Relaxed structures: Zr3Ti2N5

One point defect at a time was put into Zr3Ti2N5: N vacancy (site 1 of 3); N interstitial. The perfect cell has 40 atoms. Its lattice was held, and the atoms relaxed.

Zr3Ti2N5 (R-3m), relaxed in PBE (VASP):
{"group": "R-3m", "cell": {"a": 3.166, "c": 38.516}, "sites": [["N", "3a", 0, 0, 0], ["N", "6c", 0, 0, 0.2015], ["N", "6c", 0, 0, 0.4035], ["Ti", "6c", 0, 0, 0.1007], ["Zr", "3b", 0, 0, 0.5], ["Zr", "6c", 0, 0, 0.298]]}

A neutral N vacancy (site 1 of 3) in Zr3Ti2N5 (R-3m), 40-atom cell, relaxed in PBE (VASP):
{"group": "R3m", "cell": {"a": 6.332, "c": 38.516}, "sites": [["N", "3a", 0, 0, 0], ["N", "3a", 0, 0, 0.2016], ["N", "3a", 0, 0, 0.4034], ["N", "3a", 0, 0, 0.7985], ["N", "9b", 0.001, 0.5005, 0.0002], ["N", "9b", 0.0034, 0.5017, 0.2019], ["N", "9b", 0.1668, 0.3337, 0.9298], ["N", "9b", 0.1669, 0.3339, 0.7368], ["N", "9b", 0.1671, 0.3341, 0.1319], ["Ti", "3a", 0, 0, 0.1008], ["Ti", "3a", 0, 0, 0.8994], ["Ti", "9b", 0.0171, 0.5085, 0.8981], ["Ti", "9b", 0.1672, 0.3345, 0.4341], ["Zr", "3a", 0, 0, 0.2978], ["Zr", "3a", 0, 0, 0.5003], ["Zr", "3a", 0, 0, 0.7021], ["Zr", "9b", 0.0016, 0.5008, 0.5001], ["Zr", "9b", 0.167, 0.334, 0.0352], ["Zr", "9b", 0.1691, 0.3383, 0.6319]]}

A neutral N interstitial in Zr3Ti2N5 (R-3m), 40-atom cell, relaxed in PBE (VASP):
41
Lattice="-6.3315 0 0 3.1658 -5.4833 0 3.1658 -1.8278 12.8388" pbc="T T T"
N -3.096 -5.479 0.048
N 0.044 -5.481 0.053
N -4.69 -2.714 0.053
N -1.522 -2.732 0.053
Zr -1.544 -4.551 1.392
Zr 1.624 -4.549 1.396
Zr -3.129 -1.805 1.4
Zr 0.042 -1.804 1.392
N -3.141 -3.626 2.716
N 0.012 -3.618 2.702
N -4.726 -0.882 2.704
N -1.557 -0.884 2.716
Ti 3.195 -5.455 3.843
Ti -0.015 -5.434 3.898
Ti -1.573 -2.703 3.893
Ti 1.571 -2.686 3.898
N 1.481 -4.466 5.029
N -1.583 -4.535 5.077
N -3.175 -1.778 5.062
N 0.008 -1.778 5.077
Zr 1.563 -6.255 6.306
Zr 3.071 -3.642 6.306
Zr -1.574 -6.358 6.441
Zr -0.078 -3.566 6.486
N 0.036 -5.459 7.778
N 3.205 -5.461 7.782
N -1.874 -3.316 7.838
N 1.619 -2.718 7.778
N -1.193 -2.135 7.838
Ti -3.051 -1.85 8.93
Ti 1.651 -4.564 9.003
Ti -1.503 -4.767 9.094
Ti 0.25 -1.731 9.094
N 1.67 -6.359 10.217
N 3.215 -3.683 10.217
N 0.061 -3.646 10.155
N 4.913 -6.448 10.259
Zr 0.067 -5.481 11.54
Zr -1.506 -2.742 11.485
Zr 1.653 -2.734 11.54
Zr 3.247 -5.486 11.568
